RuFeCo4 (Pmmm)

This crystal was derived from RuFeIr4 (Pmmm) by replacing Ir by Co.

Method
Structure relaxed by PBEsol in the program VASP. Relaxed separately: the machine-learned potential SevenNet-0.

Computing times, on virtual CPUs of a shared Intel Xeon server
Method | k-points | One run
PBEsol (VASP) | 13×9×4 | not given
r2SCAN (VASP) | 13×9×4 | not given
SevenNet-0 | n/a | under 1 s on 1 CPU
PBEsol+DMFT (w2dynamics) | 14×10×6 | 13 min on 16 CPUs
One run is the wall time to compute the 6-atom cell from scratch, at fixed geometry with those k-points, plus any analysis of its bands, orbitals and charges, which differs between methods. DMFT's k-points and times are for primitive cells, which can have fewer atoms, and one run covers its bands and all the iterations of its loop.

In a related crystal, the magnetocrystalline anisotropy (positive for an easy axis) still moved with levels on about a quarter more k-points along each axis than its usual fine mesh. The anisotropy is the energy with the spins across an axis, as a mean over such directions, less that with them along it. Here that axis is the orthorhombic axis of 7.48 Å. It is the spin-orbit part alone, with no dipolar or shape energy, for a perfectly ordered crystal at 0 K, from the magnetic force theorem on a finer k-mesh than the one listed (in the first method, 26×19×9). In tests on 17 metals, PBEsol gave the measured sign for 16, but came within a factor of two for only 10. Bulk RuFeCo4 was computed with parallel spins. At its relaxed geometry under PBEsol, one antiparallel start ends about 30 meV per magnetic atom higher, and no other order was tried.

Structure
data_RuFeCo4
_symmetry_space_group_name_H-M 'Pmmm'
_symmetry_Int_Tables_number 47
_cell_length_a 2.522
_cell_length_b 3.481
_cell_length_c 7.477
_cell_angle_alpha 90
_cell_angle_beta 90
_cell_angle_gamma 90
loop_
_atom_site_label
_atom_site_fract_x
_atom_site_fract_y
_atom_site_fract_z
Fe1 0 0 0
Ru1 0.5 0.5 0.5
Co1 0 0 0.3265
Co2 0.5 0.5 0.1644

Stability
At 0 K, SevenNet-0 finds no imaginary vibration in a supercell of 48 atoms. In PBEsol it is unstable against its elements.

Properties
Property | PBEsol | SevenNet-0
Formation energy (eV/atom) | 0.111 | 0.092
Spin moment per atom (μB) | 1.21 | n/a
Volume per atom (Å³) | 10.94 | 11.14
Magnetocrystalline anisotropy (positive for an easy axis), in meV/atom | 0.038 | n/a

It has no band gap in PBEsol, and the states at the Fermi level are mainly Co d. r2SCAN in the program VASP disagrees on the spin moment per atom, giving 1.74 μB. Dynamical mean-field theory (PBEsol+DMFT in w2dynamics; U = 7.3 eV and J = 0.88 eV on Co d; U = 6.6 eV and J = 0.82 eV on Fe d; U = 4.7 eV and J = 0.62 eV on Ru d) describes the paramagnet at 600 K. Such results depend on U and J. The paramagnet is a metal whose quasiparticles are damped, so its mass enhancement is rough. It has a mass enhancement of 2.1 and unscreened d moments of up to 1.4 μB.